Relaxed structures from a DFT study of a vacancy on O's site in SnO2 (P42/mnm); neutral

They can include metastable forms, forms that only their symmetry keeps from distorting, and reference structures, such as a clean host or a free molecule. Many lattices were held, and may come from another functional.

A supercell with the defect (47 O and 24 Sn atoms), relaxed in r2SCAN:
71
Lattice="9.5296 0 0 0 9.5296 0 0 0 9.6208" pbc="T T T"
Sn 0.031 0.032 -0.001
O 6.23 1.454 0
O 3.311 3.311 -0.001
O 8.067 3.315 0
Sn 4.773 4.773 -0.001
O 1.453 6.23 -0.001
O 6.231 6.231 -0.001
O 3.315 8.067 -0.001
O 8.095 8.095 -0.001
Sn 4.785 9.516 0
O 3.826 0.897 1.59
O 8.628 0.953 1.605
Sn 2.344 2.346 1.57
Sn 7.144 2.391 1.603
O 0.898 3.831 1.59
O 5.693 3.844 1.602
O 3.845 5.694 1.603
O 8.601 5.699 1.606
Sn 2.391 7.144 1.603
Sn 7.153 7.154 1.603
O 0.958 8.632 1.603
O 5.699 8.603 1.608
O 1.454 1.447 3.222
O 6.218 1.456 3.2
O 3.291 3.291 3.173
O 8.065 3.311 3.212
Sn 4.754 4.753 3.203
Sn 9.525 4.763 3.207
O 1.452 6.223 3.199
O 6.218 6.218 3.205
O 3.31 8.066 3.213
O 8.075 8.074 3.206
Sn 0 9.528 3.214
Sn 4.761 9.527 3.209
O 3.845 0.93 4.812
O 8.592 0.921 4.809
Sn 2.393 2.393 4.81
Sn 7.138 2.378 4.81
O 0.93 3.846 4.808
O 5.669 3.823 4.81
O 3.823 5.669 4.809
O 8.604 5.692 4.81
Sn 2.378 7.139 4.81
Sn 7.141 7.141 4.81
O 0.921 8.592 4.81
O 5.692 8.605 4.81
Sn 9.528 0 6.406
O 1.447 1.454 6.398
O 6.222 1.452 6.421
O 3.291 3.291 6.447
O 8.066 3.31 6.407
Sn 4.753 4.754 6.417
Sn 9.527 4.761 6.411
O 1.455 6.218 6.42
O 6.218 6.218 6.415
O 3.311 8.066 6.408
O 8.074 8.075 6.413
Sn 4.763 9.526 6.413
O 3.831 0.899 8.03
O 8.632 0.958 8.017
Sn 2.346 2.345 8.05
Sn 7.144 2.392 8.017
O 0.897 3.826 8.03
O 5.694 3.845 8.016
O 3.843 5.693 8.017
O 8.602 5.698 8.012
Sn 2.39 7.145 8.016
Sn 7.154 7.154 8.017
O 0.953 8.629 8.015
O 5.699 8.602 8.014
Sn 9.515 4.785 9.62

A supercell with the defect (127 O and 64 Sn atoms), relaxed in r2SCAN:
191
Lattice="-9.5296 -9.5296 0 9.5296 -9.5296 0 0 -9.5296 12.8278" pbc="T T T"
O -1.466 -15.743 0
Sn -0.016 -14.275 0
O -3.307 -12.837 0
O 1.457 -12.835 0
O -6.213 -10.996 0
O -1.458 -10.987 0
O 3.309 -10.982 0
Sn -9.504 -9.504 0
Sn -4.745 -9.546 0
Sn 0 -9.53 0
Sn 4.767 -9.527 0
O -3.305 -8.073 0
O 1.458 -8.072 0
O 6.23 -8.075 0
O -6.214 -6.214 0
O -1.453 -6.221 0
O 3.308 -6.221 0
Sn -4.754 -4.754 0
Sn 0.002 -4.763 0
Sn 4.765 -4.765 0
O -3.297 -3.297 0
O 1.455 -3.3 0
O -1.436 -1.436 0
O -0.896 -18.101 1.604
Sn -2.386 -16.668 1.604
Sn 2.352 -16.708 1.57
O -3.843 -15.219 1.605
O 0.896 -15.234 1.59
O -5.689 -13.373 1.605
O -0.928 -13.363 1.609
O 3.845 -13.36 1.602
Sn -7.139 -11.916 1.605
Sn -2.382 -11.912 1.607
Sn 2.384 -11.909 1.603
Sn 7.154 -11.905 1.601
O -3.834 -10.459 1.609
O 0.925 -10.455 1.603
O 5.695 -10.451 1.602
O -8.572 -10.426 1.604
O -5.703 -8.634 1.59
O -0.925 -8.605 1.603
O 3.842 -8.602 1.603
Sn -2.38 -7.145 1.603
Sn 2.383 -7.147 1.604
O -3.83 -5.685 1.602
O 0.928 -5.687 1.604
O -0.921 -3.835 1.603
Sn 0.001 -19.058 3.217
O -3.301 -17.607 3.205
O 1.45 -17.608 3.218
O 3.293 -15.766 3.172
O -1.462 -15.748 3.211
Sn -4.766 -14.295 3.211
Sn -0.002 -14.296 3.21
Sn 4.757 -14.303 3.199
O -8.077 -12.831 3.206
O -3.308 -12.838 3.21
O 1.459 -12.842 3.202
O 6.222 -12.837 3.203
O -6.219 -10.991 3.211
O -1.457 -10.987 3.21
O 3.307 -10.984 3.207
O 8.077 -10.982 3.203
Sn -4.766 -9.531 3.21
Sn 0 -9.53 3.206
Sn 4.765 -9.529 3.206
O -3.312 -8.071 3.203
O 1.458 -8.073 3.207
O -1.455 -6.223 3.208
O 3.307 -6.222 3.209
Sn 0 -4.764 3.207
O 0.924 -19.988 4.816
O -0.929 -18.134 4.816
O 3.84 -18.134 4.81
Sn -2.384 -16.677 4.813
Sn 2.387 -16.672 4.803
O -3.843 -15.222 4.814
O 0.925 -15.219 4.811
O 5.682 -15.226 4.804
O -5.692 -13.371 4.814
O -0.925 -13.369 4.812
O 3.834 -13.377 4.804
O 8.605 -13.368 4.809
Sn -7.148 -11.913 4.814
Sn -2.383 -11.912 4.813
Sn 2.382 -11.914 4.808
Sn 7.145 -11.914 4.807
O -3.84 -10.455 4.812
O 0.925 -10.456 4.808
O 5.691 -10.454 4.809
O -0.926 -8.604 4.809
O 3.842 -8.602 4.81
Sn -2.384 -7.148 4.808
Sn 2.382 -7.148 4.813
O 0.927 -5.688 4.81
O -1.459 -20.517 6.411
Sn 0 -19.059 6.417
O -3.309 -17.602 6.416
O 1.458 -17.601 6.411
O -6.222 -15.751 6.418
O 3.307 -15.752 6.41
O -1.46 -15.75 6.417
O 8.07 -15.75 6.411
Sn -4.766 -14.295 6.418
Sn -0.001 -14.295 6.415
Sn 4.764 -14.296 6.409
O -8.072 -12.839 6.416
O -3.309 -12.839 6.417
O 1.457 -12.839 6.412
O 6.22 -12.839 6.411
O -6.221 -10.989 6.417
O -1.458 -10.988 6.417
O 3.309 -10.99 6.411
Sn -4.765 -9.53 6.415
Sn 0.001 -9.529 6.41
Sn 4.764 -9.53 6.413
O -3.309 -8.073 6.412
O 1.459 -8.072 6.417
Sn -0.001 -4.765 6.413
O -0.926 -22.899 8.016
Sn -2.383 -21.442 8.014
Sn 2.381 -21.444 8.02
O -3.84 -19.985 8.016
O 0.925 -19.986 8.019
O -5.689 -18.133 8.017
O -0.926 -18.134 8.019
O 3.841 -18.133 8.018
Sn -7.142 -16.672 8.025
Sn -2.385 -16.677 8.02
Sn 2.381 -16.678 8.014
Sn 7.145 -16.677 8.014
O -8.604 -15.219 8.018
O -3.848 -15.225 8.024
O 0.926 -15.218 8.018
O 5.688 -15.222 8.014
O -5.696 -13.377 8.024
O -0.925 -13.368 8.019
O 3.837 -13.372 8.014
Sn -2.385 -11.914 8.021
Sn 2.382 -11.914 8.014
O -3.838 -10.454 8.019
O 0.924 -10.459 8.012
O -0.929 -8.605 8.012
Sn -0.002 -23.825 9.618
O -3.309 -22.368 9.617
O 1.459 -22.371 9.625
O -1.458 -20.516 9.618
O 3.306 -20.514 9.621
Sn -4.766 -19.061 9.618
Sn 0 -19.059 9.622
Sn 4.765 -19.059 9.621
O -8.078 -17.609 9.61
O -3.312 -17.6 9.625
O 1.457 -17.602 9.62
O 6.227 -17.606 9.622
O -1.455 -15.752 9.621
O 3.307 -15.752 9.619
O 8.067 -15.748 9.617
Sn -4.773 -14.303 9.628
Sn 0 -14.294 9.621
Sn 4.764 -14.295 9.616
O -3.307 -12.837 9.625
O 1.453 -12.831 9.622
O -1.452 -10.982 9.624
O 3.311 -10.992 9.617
Sn 0.001 -9.529 9.61
O -6.237 -15.767 9.656
O 0.897 -24.762 11.238
O -0.929 -22.893 11.219
O 3.845 -22.89 11.226
Sn -2.382 -21.441 11.221
Sn 2.384 -21.439 11.225
O -3.834 -19.988 11.219
O 0.925 -19.985 11.225
O 5.695 -19.981 11.225
O -5.704 -18.163 11.238
O -0.925 -18.134 11.225
O 3.842 -18.131 11.224
O 8.632 -18.103 11.223
Sn -2.38 -16.675 11.225
Sn 2.383 -16.676 11.223
Sn 7.143 -16.669 11.223
O -3.831 -15.215 11.226
O 0.928 -15.217 11.224
O 5.686 -15.219 11.222
O -0.921 -13.364 11.226
O 3.841 -13.373 11.222
Sn -2.376 -11.905 11.226
Sn 2.39 -11.916 11.223
O 0.958 -10.426 11.224
Sn -7.179 -16.708 11.257

A supercell with the defect (47 O and 24 Sn atoms), relaxed in HSE06:
71
Lattice="9.5124 0 0 0 9.5124 0 0 0 9.5805" pbc="T T T"
Sn 0.013 0.013 0
O 6.225 1.452 0
O 3.312 3.312 0
O 8.052 3.311 0
Sn 4.765 4.765 0
Sn 9.501 4.778 0
O 1.452 6.225 0
O 6.219 6.219 0
O 3.311 8.052 0
O 8.072 8.072 0
Sn 4.778 9.501 0
O 3.825 0.896 1.585
O 8.62 0.954 1.593
Sn 2.338 2.34 1.556
Sn 7.134 2.389 1.597
O 0.897 3.829 1.584
O 5.686 3.841 1.598
O 3.842 5.688 1.599
O 8.587 5.689 1.6
Sn 2.39 7.134 1.597
Sn 7.136 7.136 1.599
O 0.957 8.624 1.591
O 5.689 8.588 1.601
Sn 0.002 0.001 3.2
Sn 4.755 0 3.195
O 1.452 1.447 3.207
O 6.213 1.454 3.186
O 3.283 3.283 3.158
O 8.054 3.304 3.199
Sn 4.743 4.743 3.19
Sn 9.511 4.757 3.194
O 1.451 6.217 3.185
O 6.208 6.208 3.196
O 3.303 8.054 3.2
O 8.061 8.061 3.191
O 3.843 0.929 4.792
O 8.579 0.918 4.79
Sn 2.389 2.389 4.79
Sn 7.128 2.375 4.79
O 0.929 3.843 4.789
O 5.658 3.816 4.791
O 3.816 5.658 4.79
O 8.592 5.683 4.79
Sn 2.375 7.128 4.79
Sn 7.131 7.131 4.79
O 0.918 8.579 4.791
O 5.683 8.592 4.79
Sn 0.001 0.002 6.38
O 1.447 1.452 6.373
O 6.217 1.451 6.395
O 3.283 3.283 6.423
O 8.054 3.303 6.381
Sn 4.743 4.743 6.39
Sn 0 4.755 6.385
O 1.454 6.213 6.394
O 6.208 6.208 6.384
O 3.304 8.054 6.381
O 8.061 8.061 6.39
Sn 4.757 9.511 6.387
O 3.829 0.897 7.996
O 8.624 0.957 7.989
Sn 2.339 2.338 8.025
Sn 7.134 2.39 7.984
O 0.896 3.825 7.996
O 5.688 3.842 7.982
O 3.841 5.687 7.982
O 8.588 5.689 7.979
Sn 2.389 7.134 7.983
Sn 7.136 7.136 7.981
O 0.953 8.62 7.987
O 5.689 8.587 7.98

A supercell with the defect (47 O and 24 Sn atoms), relaxed in PBEsol:
71
Lattice="9.5435 0 0 0 9.5435 0 0 0 9.6478" pbc="T T T"
O 6.247 1.454 0
O 3.312 3.312 0
O 8.073 3.325 0
Sn 4.78 4.78 0
Sn 9.529 4.795 -0.001
O 1.454 6.247 0
O 6.238 6.238 0
O 3.325 8.073 0
O 8.089 8.089 0
Sn 4.795 9.529 0.001
Sn 9.538 9.538 0
O 3.83 0.895 1.594
O 8.658 0.964 1.603
Sn 2.362 2.365 1.591
Sn 7.157 2.397 1.608
O 0.897 3.837 1.593
O 5.697 3.849 1.609
O 3.852 5.699 1.611
O 8.613 5.707 1.611
Sn 2.399 7.156 1.608
Sn 7.154 7.155 1.612
O 5.706 8.615 1.613
O 0.971 8.664 1.6
Sn 0.004 0.002 3.223
O 1.462 1.452 3.232
O 6.232 1.458 3.207
O 3.299 3.299 3.189
O 8.078 3.313 3.222
Sn 4.765 4.764 3.215
Sn 9.539 4.772 3.216
O 1.452 6.24 3.206
O 6.231 6.23 3.221
O 3.312 8.078 3.223
O 8.088 8.087 3.209
Sn 4.769 9.541 3.219
O 3.857 0.933 4.827
O 8.609 0.921 4.823
Sn 2.397 2.397 4.824
Sn 7.149 2.381 4.824
O 5.677 3.829 4.825
O 0.933 3.857 4.821
O 3.829 5.677 4.823
O 8.62 5.702 4.824
Sn 2.381 7.149 4.824
Sn 7.16 7.16 4.824
O 0.921 8.609 4.825
O 5.702 8.62 4.824
Sn 0.002 0.004 6.425
O 1.452 1.463 6.416
O 6.239 1.452 6.442
O 8.078 3.312 6.425
Sn 4.764 4.765 6.432
Sn 9.541 4.769 6.429
O 1.458 6.232 6.441
O 6.23 6.231 6.427
O 3.313 8.078 6.426
O 8.087 8.088 6.439
Sn 4.772 9.539 6.431
O 3.299 3.299 6.459
O 8.664 0.971 8.048
Sn 7.156 2.399 8.04
O 5.699 3.852 8.037
O 3.849 5.697 8.038
O 8.615 5.706 8.034
Sn 2.397 7.157 8.039
Sn 7.155 7.154 8.036
O 5.707 8.613 8.037
O 0.964 8.658 8.045
O 3.837 0.897 8.055
Sn 2.365 2.362 8.057
O 0.895 3.83 8.054
